Trigonal W4Ti from first principles

W4Ti was modelled from W4Mo (R-3m; itself made from W by substitution) by replacing Mo by Ti.

Method
The geometry is from PBEsol (VASP, 450 eV cutoff) under symmetry constraints. Values from the machine-learned potential PET-OMat-S follow a separate relaxation.

Computing times, on virtual CPUs of a shared server
Method | k-points | One run
PBEsol (VASP) | 9×9×9 | 2.1 min on 4 CPUs
SCAN (VASP) | 9×9×9 | 3.1 min on 6 CPUs
PET-OMat-S | n/a | under 1 s on 1 CPU
One run is the wall time to compute the 5-atom cell from scratch, at fixed geometry with those k-points, plus any analysis of its bands, orbitals and charges, which differs between methods.

The density of states is a broadened average over interpolated bands, and can be 20% or more from the value at the Fermi level itself.

Structure
data_W4Ti
_symmetry_space_group_name_H-M 'R-3m'
_symmetry_Int_Tables_number 166
_cell_length_a 4.442
_cell_length_b 4.442
_cell_length_c 13.678
_cell_angle_alpha 90
_cell_angle_beta 90
_cell_angle_gamma 120
loop_
_atom_site_label
_atom_site_fract_x
_atom_site_fract_y
_atom_site_fract_z
Ti1 0 0 0.5
W1 0 0 0.2967
W2 0 0 0.0989

Stability
At 0 K, PET-OMat-S finds no imaginary vibration in a supercell of 40 atoms.

Properties
Formation energy (eV/atom): PBEsol gives −0.108, PET-OMat-S gives −0.092
Volume per atom (Å³): PBEsol gives 15.58, PET-OMat-S gives 16.08
Bulk modulus (GPa): PET-OMat-S gives 252
Density of states at E_F (states/eV per atom): PBEsol gives 0.43

It has no band gap in PBEsol, and the states at the Fermi level are mainly W d and Ti d.